Relaxed structures: SrCaSn

Films of SrCaSn with (110) faces were cut to different thicknesses. Each has the bulk's composition, and bare surfaces. The in-plane lattice was held at the bulk's, and all atoms relaxed.

SrCaSn (F-43m), relaxed in HSE06 (VASP):
{"group": "F-43m", "cell": {"a": 7.781}, "sites": [["Ca", "4b", 0, 0, 0.5], ["Sn", "4c", 0.25, 0.25, 0.25], ["Sr", "4a", 0, 0, 0]]}

SrCaSn (F-43m), relaxed in PBEsol (VASP):
{"group": "F-43m", "cell": {"a": 7.704}, "sites": [["Ca", "4b", 0, 0, 0.5], ["Sn", "4c", 0.25, 0.25, 0.25], ["Sr", "4a", 0, 0, 0]]}

The (110) surface of SrCaSn (F-43m), 8.2 Å film, relaxed in HSE06 (VASP):
9
Lattice="7.7813 0 0 0 5.5022 0 0 0 18.4469" pbc="T T F"
Sr 3.932 2.751 6.39
Sn 5.869 0 6.5
Ca 7.511 2.751 6.724
Sr 0.124 0 9.223
Ca 4.067 0 9.223
Sn 2.036 2.751 9.223
Ca 7.511 2.751 11.723
Sn 5.869 0 11.947
Sr 3.932 2.751 12.057

The (110) surface of SrCaSn (F-43m), 8.2 Å film, relaxed in PBEsol (VASP):
9
Lattice="7.7039 0 0 0 5.4474 0 0 0 18.4469" pbc="T T F"
Sr 3.876 2.724 6.419
Sn 5.813 0 6.537
Ca 7.434 2.724 6.771
Sr 0.136 0 9.223
Ca 4.037 0 9.223
Sn 2.025 2.724 9.223
Ca 7.434 2.724 11.676
Sn 5.813 0 11.91
Sr 3.876 2.724 12.027

The (110) surface of SrCaSn (F-43m), 8.2 Å film, relaxed in r2SCAN (VASP):
9
Lattice="7.7886 0 0 0 5.5074 0 0 0 18.4469" pbc="T T F"
Sr 3.929 2.754 6.389
Sn 5.878 0 6.521
Ca 7.515 2.754 6.737
Sr 0.137 0 9.223
Ca 4.069 0 9.223
Sn 2.039 2.754 9.223
Ca 7.515 2.754 11.71
Sn 5.878 0 11.926
Sr 3.929 2.754 12.058

The (110) surface of SrCaSn (F-43m), 10.9 Å film, relaxed in HSE06 (VASP):
12
Lattice="7.7813 0 0 0 5.5022 0 0 0 21.1703" pbc="T T F"
Sr 3.931 2.751 6.335
Sn 5.863 0 6.539
Ca 7.524 2.751 6.722
Ca 3.959 0 9.14
Sn 2.003 2.751 9.099
Sr 0.064 0 9.298
Sr 3.955 2.751 11.872
Ca 0.069 2.751 12.031
Sn 5.893 0 12.071
Ca 3.633 0 14.448
Sn 1.972 2.751 14.632
Sr 0.04 0 14.835

The (110) surface of SrCaSn (F-43m), 10.9 Å film, relaxed in PBEsol (VASP):
12
Lattice="7.7039 0 0 0 5.4474 0 0 0 21.1703" pbc="T T F"
Sr 3.875 2.724 6.388
Sn 5.805 0 6.596
Ca 7.442 2.724 6.782
Sn 1.987 2.724 9.124
Ca 3.929 0 9.166
Sr 0.073 0 9.317
Sr 3.924 2.724 11.854
Sn 5.839 0 12.046
Ca 0.077 2.724 12.004
Ca 3.59 0 14.388
Sn 1.953 2.724 14.574
Sr 0.023 0 14.782

The (110) surface of SrCaSn (F-43m), 10.9 Å film, relaxed in r2SCAN (VASP):
12
Lattice="7.7886 0 0 0 5.5074 0 0 0 21.1703" pbc="T T F"
Sr 3.93 2.754 6.342
Sn 5.87 0 6.565
Ca 7.524 2.754 6.74
Ca 3.965 0 9.149
Sn 2.005 2.754 9.107
Sr 0.072 0 9.303
Sr 3.966 2.754 11.867
Ca 0.07 2.754 12.022
Sn 5.9 0 12.064
Ca 3.63 0 14.431
Sn 1.976 2.754 14.605
Sr 0.036 0 14.829

The (110) surface of SrCaSn (F-43m), 13.6 Å film, relaxed in HSE06 (VASP):
15
Lattice="7.7813 0 0 0 5.5022 0 0 0 23.8937" pbc="T T F"
Sr 3.916 2.751 6.338
Sn 5.849 0 6.499
Ca 7.505 2.751 6.697
Ca 3.985 0 9.149
Sn 1.999 2.751 9.13
Sr 0.068 0 9.235
Sn 5.863 0 11.947
Sr 3.914 2.751 11.947
Ca 7.778 2.751 11.947
Sr 0.068 0 14.658
Ca 3.985 0 14.745
Sn 1.999 2.751 14.764
Ca 7.505 2.751 17.196
Sn 5.849 0 17.395
Sr 3.916 2.751 17.555

The (110) surface of SrCaSn (F-43m), 13.6 Å film, relaxed in PBEsol (VASP):
15
Lattice="7.7039 0 0 0 5.4474 0 0 0 23.8937" pbc="T T F"
Sr 3.858 2.724 6.399
Sn 5.79 0 6.568
Ca 7.424 2.724 6.773
Ca 3.95 0 9.182
Sn 1.984 2.724 9.165
Sr 0.074 0 9.27
Sn 5.809 0 11.947
Ca 0.003 2.724 11.947
Sr 3.879 2.724 11.947
Sr 0.074 0 14.623
Ca 3.95 0 14.712
Sn 1.984 2.724 14.729
Ca 7.424 2.724 17.12
Sn 5.79 0 17.326
Sr 3.858 2.724 17.495

The (110) surface of SrCaSn (F-43m), 13.6 Å film, relaxed in r2SCAN (VASP):
15
Lattice="7.7886 0 0 0 5.5074 0 0 0 23.8937" pbc="T T F"
Sr 3.912 2.754 6.336
Sn 5.856 0 6.521
Ca 7.505 2.754 6.712
Sn 2.001 2.754 9.132
Sr 0.076 0 9.239
Ca 3.989 0 9.151
Sn 5.873 0 11.947
Sr 3.918 2.754 11.947
Ca 7.788 2.754 11.947
Sr 0.076 0 14.654
Ca 3.989 0 14.742
Sn 2.001 2.754 14.762
Ca 7.505 2.754 17.182
Sn 5.856 0 17.373
Sr 3.912 2.754 17.558

The (110) surface of SrCaSn (F-43m), 16.3 Å film, relaxed in HSE06 (VASP):
18
Lattice="7.7813 0 0 0 5.5022 0 0 0 26.6172" pbc="T T F"
Sr 3.913 2.751 6.304
Sn 5.846 0 6.48
Ca 7.504 2.751 6.673
Ca 3.969 0 9.115
Sn 1.99 2.751 9.085
Sr 0.055 0 9.227
Ca 0.014 2.751 11.947
Sr 3.916 2.751 11.888
Sn 5.864 0 11.968
Sn 1.973 2.751 14.649
Sr 0.026 0 14.729
Ca 3.904 0 14.671
Sr 3.946 2.751 17.39
Sn 5.881 0 17.532
Ca 0.078 2.751 17.502
Ca 3.613 0 19.944
Sn 1.955 2.751 20.138
Sr 0.022 0 20.314

The (110) surface of SrCaSn (F-43m), 16.3 Å film, relaxed in PBEsol (VASP):
18
Lattice="7.7039 0 0 0 5.4474 0 0 0 26.6172" pbc="T T F"
Sr 3.854 2.724 6.394
Sn 5.785 0 6.578
Ca 7.421 2.724 6.776
Sn 1.974 2.724 9.147
Ca 3.934 0 9.177
Sr 0.062 0 9.286
Sr 3.883 2.724 11.909
Sn 5.809 0 11.985
Ca 0.019 2.724 11.962
Sn 1.957 2.724 14.632
Sr 0.031 0 14.709
Ca 3.871 0 14.655
Sr 3.914 2.724 17.331
Ca 0.082 2.724 17.44
Sn 5.826 0 17.47
Ca 3.569 0 19.842
Sn 1.934 2.724 20.04
Sr 0.003 0 20.223

The (110) surface of SrCaSn (F-43m), 16.3 Å film, relaxed in r2SCAN (VASP):
18
Lattice="7.7886 0 0 0 5.5074 0 0 0 26.6172" pbc="T T F"
Sr 3.908 2.754 6.318
Sn 5.85 0 6.517
Ca 7.502 2.754 6.701
Ca 3.971 0 9.132
Sn 1.992 2.754 9.101
Sr 0.063 0 9.241
Ca 0.018 2.754 11.95
Sr 3.924 2.754 11.893
Sn 5.873 0 11.971
Sn 1.979 2.754 14.646
Sr 0.03 0 14.724
Ca 3.912 0 14.667
Sr 3.957 2.754 17.376
Sn 5.886 0 17.516
Ca 0.077 2.754 17.485
Ca 3.608 0 19.916
Sn 1.956 2.754 20.1
Sr 0.014 0 20.299
